Relaxed structures: Sc3PdAg3O8

One point defect at a time was put into Sc3PdAg3O8: Sc vacancy (site 1 of 2); Sc vacancy (site 2 of 2). The perfect cell has 30 atoms. Its lattice was held, and the atoms relaxed.

Sc3PdAg3O8 (C2/m), relaxed in r2SCAN+rVV10:
{"group": "C2/m", "cell": {"a": 10.892, "b": 6.261, "c": 7.634, "beta": 126.4}, "sites": [["Ag", "2a", 0, 0, 0], ["Ag", "4e", 0.25, 0.25, 0], ["O", "4i", 0.0935, 0.5, 0.3359], ["O", "4i", 0.095, 0, 0.3327], ["O", "8j", 0.1503, 0.2585, 0.6701], ["Pd", "2d", 0, 0.5, 0.5], ["Sc", "2c", 0, 0, 0.5], ["Sc", "4f", 0.25, 0.25, 0.5]]}

A neutral Sc vacancy (site 1 of 2) in Sc3PdAg3O8 (C2/m), 30-atom cell, spin-polarized, relaxed in r2SCAN:
{"group": "C2/m", "cell": {"a": 10.949, "b": 6.285, "c": 12.631, "beta": 101.06}, "sites": [["Ag", "4i", 0.2316, 0.5, 0.7469], ["Ag", "8j", 0.0028, 0.2531, 0.2463], ["O", "4i", 0.1782, 0.5, 0.0827], ["O", "4i", 0.1798, 0, 0.5796], ["O", "4i", 0.1819, 0.5, 0.5811], ["O", "4i", 0.2095, 0, 0.0949], ["O", "8j", 0.0604, 0.2413, 0.4141], ["O", "8j", 0.0627, 0.2749, 0.9143], ["Pd", "2b", 0, 0.5, 0], ["Pd", "2c", 0, 0, 0.5], ["Sc", "2d", 0, 0.5, 0.5], ["Sc", "4e", 0.25, 0.25, 0], ["Sc", "4f", 0.25, 0.25, 0.5]]}

A neutral Sc vacancy (site 1 of 2) in Sc3PdAg3O8 (C2/m), 30-atom cell, spin-polarized, relaxed in PBEsol (doubtful):
{"group": "C2/m", "cell": {"a": 10.926, "b": 6.259, "c": 12.625, "beta": 102.93}, "sites": [["Ag", "4i", 0.2365, 0.5, 0.7482], ["Ag", "8j", 0.0031, 0.2556, 0.2467], ["O", "4i", 0.1804, 0.5, 0.0825], ["O", "4i", 0.1828, 0, 0.5791], ["O", "4i", 0.185, 0.5, 0.5821], ["O", "4i", 0.21, 0, 0.0927], ["O", "8j", 0.0573, 0.2413, 0.4139], ["O", "8j", 0.0593, 0.2775, 0.914], ["Pd", "2b", 0, 0.5, 0], ["Pd", "2c", 0, 0, 0.5], ["Sc", "2d", 0, 0.5, 0.5], ["Sc", "4e", 0.25, 0.25, 0], ["Sc", "4f", 0.25, 0.25, 0.5]]}

A neutral Sc vacancy (site 1 of 2) in Sc3PdAg3O8 (C2/m), 30-atom cell, spin-polarized, relaxed in r2SCAN+rVV10:
{"group": "C2/m", "cell": {"a": 10.892, "b": 6.261, "c": 12.424, "beta": 98.48}, "sites": [["Ag", "4i", 0.2308, 0.5, 0.7482], ["Ag", "8j", 0.0052, 0.2507, 0.2453], ["O", "4i", 0.1739, 0.5, 0.0847], ["O", "4i", 0.1757, 0, 0.5814], ["O", "4i", 0.1777, 0.5, 0.582], ["O", "4i", 0.202, 0, 0.0948], ["O", "8j", 0.0649, 0.2409, 0.4131], ["O", "8j", 0.0667, 0.2744, 0.9136], ["Pd", "2b", 0, 0.5, 0], ["Pd", "2c", 0, 0, 0.5], ["Sc", "2d", 0, 0.5, 0.5], ["Sc", "4e", 0.25, 0.25, 0], ["Sc", "4f", 0.25, 0.25, 0.5]]}

A neutral Sc vacancy (site 2 of 2) in Sc3PdAg3O8 (C2/m), 30-atom cell, spin-polarized, relaxed in r2SCAN:
29
Lattice="0 -6.2853 0 -5.4743 3.1427 0.03 -2.4905 0 -12.3827" pbc="T T T"
Ag -5.148 -1.591 -12.32
O -3.034 -2.971 -10.437
O -2.898 -0.217 -10.419
O -5.437 -1.643 -10.31
O -5.487 1.637 -10.328
Pd -4.605 -3.143 -9.272
Sc -1.868 -1.571 -9.287
Sc -4.605 0 -9.272
O -3.773 -4.643 -8.234
O -3.723 -1.637 -8.216
O -6.176 -3.315 -8.107
O -6.312 0.217 -8.125
Ag -3.992 -1.586 -6.173
Ag -4.062 1.591 -6.224
Ag -6.704 0.08 -6.146
O -1.569 -3.144 -4.118
O -4.235 -1.521 -4.117
O -1.589 -0.003 -4.078
O -4.234 1.522 -4.139
Sc -0.623 -4.714 -3.096
Sc -3.36 -3.143 -3.081
Sc -0.623 -1.571 -3.096
Pd -3.36 0 -3.081
O -5.13 0.003 -2.084
O -2.485 -4.764 -2.045
O -5.151 -3.142 -2.043
O -2.485 -1.522 -2.022
Ag -2.727 -4.699 0.012
Ag -0.016 -0.08 -0.016

A neutral Sc vacancy (site 2 of 2) in Sc3PdAg3O8 (C2/m), 30-atom cell, spin-polarized, relaxed in r2SCAN+rVV10:
29
Lattice="0 -6.2614 0 -5.4435 3.1307 0.1578 -2.1865 0 -12.2299" pbc="T T T"
Ag -4.81 -1.587 -12.096
O -2.844 -2.936 -10.325
O -2.677 -0.188 -10.272
O -5.228 -1.637 -10.11
O -5.266 1.632 -10.127
Sc -1.64 -1.565 -9.172
Pd -4.362 -3.131 -9.093
Sc -4.362 0 -9.093
O -3.495 -4.624 -8.077
O -3.458 -1.632 -8.059
O -5.879 -3.326 -7.862
O -6.046 0.188 -7.915
Ag -1.107 -3.094 -6.114
Ag -3.914 1.587 -6.091
Ag -3.831 -1.574 -6.035
O -1.51 -3.133 -4.063
O -4.165 -1.513 -3.995
O -1.534 -0.003 -4.031
O -4.165 1.515 -4.017
Sc -0.547 -4.696 -3.057
Sc -0.547 -1.565 -3.057
Sc -3.268 -3.131 -2.979
Pd -3.268 0 -2.979
O -2.372 -4.748 -1.962
O -5.027 -3.128 -1.894
O -2.372 -1.515 -1.94
O -5.003 0.003 -1.926
Ag -2.706 -4.688 0.078
Ag -5.429 3.094 0.156
